Relaxed structures: Mg4Rh2AuCu

In Mg4Rh2AuCu, one Mg atom in 16 (14-fold site) was replaced by Cd, In or Sn. All runs used one cell of 32 atoms, in which the atoms and the lattice relaxed.

Mg4Rh2AuCu (R-3m), relaxed in r2SCAN:
{"group": "R-3m", "cell": {"a": 4.425, "c": 21.695}, "sites": [["Au", "3b", 0, 0, 0.5], ["Cu", "3a", 0, 0, 0], ["Mg", "6c", 0, 0, 0.1229], ["Mg", "6c", 0, 0, 0.3732], ["Rh", "6c", 0, 0, 0.2505]]}

Mg4Rh2AuCu (R-3m), relaxed in PBEsol:
{"group": "R-3m", "cell": {"a": 4.414, "c": 21.631}, "sites": [["Au", "3b", 0, 0, 0.5], ["Cu", "3a", 0, 0, 0], ["Mg", "6c", 0, 0, 0.1229], ["Mg", "6c", 0, 0, 0.3732], ["Rh", "6c", 0, 0, 0.2502]]}

Cd substituting for Mg (14-fold site) in Mg4Rh2AuCu (R-3m), 1 in 16, relaxed in r2SCAN:
{"group": "R3m", "cell": {"a": 8.859, "c": 21.758}, "sites": [["Au", "3a", 0, 0, 0.9982], ["Au", "9b", 0.0001, 0.5, 0], ["Cd", "3a", 0, 0, 0.1282], ["Cu", "3a", 0, 0, 0.5001], ["Cu", "9b", 0.0029, 0.5015, 0.5], ["Mg", "3a", 0, 0, 0.3775], ["Mg", "3a", 0, 0, 0.623], ["Mg", "3a", 0, 0, 0.8729], ["Mg", "9b", 0, 0.5, 0.6229], ["Mg", "9b", 0.0002, 0.5001, 0.8733], ["Mg", "9b", 0.0003, 0.5002, 0.1266], ["Mg", "9b", 0.1669, 0.3338, 0.7102], ["Rh", "3a", 0, 0, 0.2524], ["Rh", "3a", 0, 0, 0.7505], ["Rh", "9b", 0.1667, 0.3334, 0.5825], ["Rh", "9b", 0.1683, 0.3367, 0.0833]]}

Cd substituting for Mg (14-fold site) in Mg4Rh2AuCu (R-3m), 1 in 16, relaxed in PBEsol:
{"group": "R3m", "cell": {"a": 8.833, "c": 21.685}, "sites": [["Au", "3a", 0, 0, 0.0015], ["Au", "9b", 0.1668, 0.3336, 0.3333], ["Cd", "3a", 0, 0, 0.8717], ["Cu", "3a", 0, 0, 0.4997], ["Cu", "9b", 0.1679, 0.3357, 0.8334], ["Mg", "3a", 0, 0, 0.1271], ["Mg", "3a", 0, 0, 0.377], ["Mg", "3a", 0, 0, 0.6223], ["Mg", "9b", 0.0006, 0.5003, 0.623], ["Mg", "9b", 0.1668, 0.3335, 0.7105], ["Mg", "9b", 0.1668, 0.3336, 0.2066], ["Mg", "9b", 0.167, 0.3339, 0.4602], ["Rh", "3a", 0, 0, 0.2498], ["Rh", "3a", 0, 0, 0.7474], ["Rh", "9b", 0.0028, 0.5014, 0.2503], ["Rh", "9b", 0.1667, 0.3334, 0.0838]]}

In substituting for Mg (14-fold site) in Mg4Rh2AuCu (R-3m), 1 in 16, relaxed in r2SCAN:
{"group": "R3m", "cell": {"a": 8.867, "c": 21.778}, "sites": [["Au", "3a", 0, 0, 0.0021], ["Au", "9b", 0.1672, 0.3344, 0.3332], ["Cu", "3a", 0, 0, 0.4996], ["Cu", "9b", 0.1681, 0.3362, 0.8334], ["In", "3a", 0, 0, 0.8718], ["Mg", "3a", 0, 0, 0.1272], ["Mg", "3a", 0, 0, 0.3768], ["Mg", "3a", 0, 0, 0.6222], ["Mg", "9b", 0.0002, 0.5001, 0.3771], ["Mg", "9b", 0.0019, 0.5009, 0.1263], ["Mg", "9b", 0.167, 0.334, 0.2067], ["Mg", "9b", 0.1673, 0.3346, 0.9569], ["Rh", "3a", 0, 0, 0.2492], ["Rh", "3a", 0, 0, 0.7487], ["Rh", "9b", 0.0007, 0.5003, 0.7508], ["Rh", "9b", 0.1667, 0.3333, 0.583]]}

In substituting for Mg (14-fold site) in Mg4Rh2AuCu (R-3m), 1 in 16, relaxed in PBEsol:
{"group": "R3m", "cell": {"a": 8.842, "c": 21.707}, "sites": [["Au", "3a", 0, 0, 0.5019], ["Au", "9b", 0.1673, 0.3345, 0.8332], ["Cu", "3a", 0, 0, 0.9995], ["Cu", "9b", 0.168, 0.336, 0.3335], ["In", "3a", 0, 0, 0.3717], ["Mg", "3a", 0, 0, 0.122], ["Mg", "3a", 0, 0, 0.6272], ["Mg", "3a", 0, 0, 0.8768], ["Mg", "9b", 0.0001, 0.5, 0.8772], ["Mg", "9b", 0.0017, 0.5008, 0.6264], ["Mg", "9b", 0.167, 0.334, 0.7067], ["Mg", "9b", 0.1673, 0.3346, 0.4569], ["Rh", "3a", 0, 0, 0.2485], ["Rh", "3a", 0, 0, 0.7495], ["Rh", "9b", 0.0006, 0.5003, 0.2505], ["Rh", "9b", 0.1669, 0.3338, 0.0833]]}

Sn substituting for Mg (14-fold site) in Mg4Rh2AuCu (R-3m), 1 in 16, relaxed in r2SCAN:
{"group": "R3m", "cell": {"a": 8.869, "c": 21.803}, "sites": [["Au", "3a", 0, 0, 0.9972], ["Au", "9b", 0.0021, 0.501, 0.0003], ["Cu", "3a", 0, 0, 0.5009], ["Cu", "9b", 0.0028, 0.5014, 0.4997], ["Mg", "3a", 0, 0, 0.3783], ["Mg", "3a", 0, 0, 0.6235], ["Mg", "3a", 0, 0, 0.8726], ["Mg", "9b", 0.0012, 0.5006, 0.1266], ["Mg", "9b", 0.0027, 0.5013, 0.3759], ["Mg", "9b", 0.167, 0.3339, 0.9561], ["Mg", "9b", 0.1684, 0.3369, 0.2075], ["Rh", "3a", 0, 0, 0.25], ["Rh", "3a", 0, 0, 0.7508], ["Rh", "9b", 0.0053, 0.5026, 0.7508], ["Rh", "9b", 0.1671, 0.3343, 0.5825], ["Sn", "3a", 0, 0, 0.1286]]}

Sn substituting for Mg (14-fold site) in Mg4Rh2AuCu (R-3m), 1 in 16, relaxed in PBEsol:
{"group": "R3m", "cell": {"a": 8.845, "c": 21.731}, "sites": [["Au", "3a", 0, 0, 0.0026], ["Au", "9b", 0.1678, 0.3356, 0.333], ["Cu", "3a", 0, 0, 0.4989], ["Cu", "9b", 0.168, 0.3359, 0.8337], ["Mg", "3a", 0, 0, 0.1274], ["Mg", "3a", 0, 0, 0.3765], ["Mg", "3a", 0, 0, 0.6215], ["Mg", "9b", 0.0005, 0.5002, 0.3773], ["Mg", "9b", 0.0035, 0.5017, 0.1259], ["Mg", "9b", 0.1673, 0.3345, 0.2067], ["Mg", "9b", 0.1681, 0.3361, 0.9574], ["Rh", "3a", 0, 0, 0.2494], ["Rh", "3a", 0, 0, 0.7498], ["Rh", "9b", 0.0009, 0.5004, 0.7506], ["Rh", "9b", 0.1695, 0.339, 0.5828], ["Sn", "3a", 0, 0, 0.8714]]}
